Relaxed structures: In3P2As

In In3P2As, one In atom in 12 (next to 1 As and 3 P) was replaced by Zn or Ru. All runs used one cell of 24 atoms, in which the atoms and the lattice relaxed.

Zn substituting for In (next to 1 As and 3 P) in In3P2As (P3m1), 1 in 12, relaxed in PBE (VASP):
{"group": "P3m1", "cell": {"a": 8.445, "c": 10.433}, "sites": [["As", "1a", 0, 0, 0.5634], ["As", "3d", 0.5006, 0.0011, 0.5802], ["In", "1b", "1/3", "2/3", 0.6771], ["In", "1c", "2/3", "1/3", 0.9997], ["In", "3d", 0.0046, 0.5023, 0.3228], ["In", "3d", 0.1664, 0.3327, 0.007], ["In", "3d", 0.3253, 0.1626, 0.6743], ["P", "1b", "1/3", "2/3", 0.9232], ["P", "1c", "2/3", "1/3", 0.2469], ["P", "3d", 0.159, 0.3181, 0.2525], ["P", "3d", 0.3316, 0.1658, 0.9198], ["Zn", "1a", 0, 0, 0.3202]]}

Ru substituting for In (next to 1 As and 3 P) in In3P2As (P3m1), 1 in 12, spin-polarized, relaxed in PBE (VASP):
{"group": "P3m1", "cell": {"a": 8.481, "c": 10.297}, "sites": [["As", "1a", 0, 0, 0.5526], ["As", "3d", 0.0035, 0.5017, 0.5834], ["In", "1b", "1/3", "2/3", 0.6833], ["In", "1c", "2/3", "1/3", 0.9948], ["In", "3d", 0.0026, 0.5013, 0.3248], ["In", "3d", 0.1632, 0.3264, 0.0064], ["In", "3d", 0.3288, 0.1644, 0.6664], ["P", "1b", "1/3", "2/3", 0.9358], ["P", "1c", "2/3", "1/3", 0.2455], ["P", "3d", 0.1496, 0.2992, 0.2582], ["P", "3d", 0.3305, 0.1652, 0.9166], ["Ru", "1a", 0, 0, 0.3204]]}
